Relaxed structures: SnGe2Si3N8

Biaxial strain was applied to SnGe2Si3N8 in the (001) plane. Positive strain is tensile. Indices refer to the conventional cell of the ordered crystal (C2). On the tetragonal axes of the simpler crystal in which Si and Ge aren't told apart, (001) is of the type {110}. The atoms and the rest of the lattice relaxed, so that the only stress is the imposed one.

SnGe2Si3N8 (C2), -2% biaxial strain in the (001) plane, relaxed in PBEsol (VASP):
{"group": "C2", "cell": {"a": 9.29, "b": 6.664, "c": 6.591, "beta": 132.76}, "sites": [["Ge", "4c", 0.111, 0.4938, 0.8677], ["N", "4c", 0.0391, 0.2617, 0.3149], ["N", "4c", 0.0421, 0.7163, 0.2762], ["N", "4c", 0.2157, 0.9721, 0.7411], ["N", "4c", 0.2468, 0.0458, 0.2194], ["Si", "2b", 0, 0.1182, 0.5], ["Si", "4c", 0.2412, 0.7534, 0.6182], ["Sn", "2a", 0, 0.8956, 0]]}

SnGe2Si3N8 (C2), -1% biaxial strain in the (001) plane, relaxed in PBEsol (VASP):
{"group": "C2", "cell": {"a": 9.385, "b": 6.732, "c": 6.617, "beta": 133.38}, "sites": [["Ge", "4c", 0.1115, 0.4941, 0.8657], ["N", "4c", 0.0403, 0.2637, 0.3185], ["N", "4c", 0.042, 0.7148, 0.2766], ["N", "4c", 0.2156, 0.9709, 0.7412], ["N", "4c", 0.2435, 0.048, 0.2146], ["Si", "2b", 0, 0.1179, 0.5], ["Si", "4c", 0.243, 0.7535, 0.6208], ["Sn", "2a", 0, 0.8921, 0]]}

SnGe2Si3N8 (C2), +1% biaxial strain in the (001) plane, relaxed in PBEsol (VASP):
{"group": "C2", "cell": {"a": 9.5, "b": 6.868, "c": 6.661, "beta": 134.07}, "sites": [["Ge", "4c", 0.112, 0.5052, 0.3619], ["N", "4c", 0.0413, 0.2876, 0.8064], ["N", "4c", 0.0426, 0.7331, 0.7602], ["N", "4c", 0.2152, 0.0314, 0.6895], ["N", "4c", 0.2385, 0.9488, 0.27], ["Si", "2b", 0, 0.8825, 0.5], ["Si", "4c", 0.2458, 0.2465, 0.8667], ["Sn", "2a", 0, 0.1123, 0]]}

SnGe2Si3N8 (C2), +2% biaxial strain in the (001) plane, relaxed in PBEsol (VASP):
{"group": "C2", "cell": {"a": 9.438, "b": 6.936, "c": 6.678, "beta": 133.63}, "sites": [["Ge", "4c", 0.112, 0.5048, 0.3635], ["N", "4c", 0.041, 0.2887, 0.8062], ["N", "4c", 0.0438, 0.7317, 0.7596], ["N", "4c", 0.2148, 0.0326, 0.689], ["N", "4c", 0.2366, 0.9475, 0.2693], ["Si", "2b", 0, 0.8827, 0.5], ["Si", "4c", 0.2467, 0.2465, 0.8669], ["Sn", "2a", 0, 0.1135, 0]]}

SnGe2Si3N8 (C2), +2% biaxial strain in the (001) plane, other dimensions held, relaxed in PBEsol (VASP):
{"group": "C2", "cell": {"a": 9.563, "b": 6.936, "c": 6.706, "beta": 133.88}, "sites": [["Ge", "4c", 0.1122, 0.5047, 0.3628], ["N", "4c", 0.0427, 0.2892, 0.8088], ["N", "4c", 0.0439, 0.7316, 0.76], ["N", "4c", 0.2137, 0.0329, 0.687], ["N", "4c", 0.2365, 0.9473, 0.2693], ["Si", "2b", 0, 0.8825, 0.5], ["Si", "4c", 0.2458, 0.2467, 0.8667], ["Sn", "2a", 0, 0.1127, 0]]}
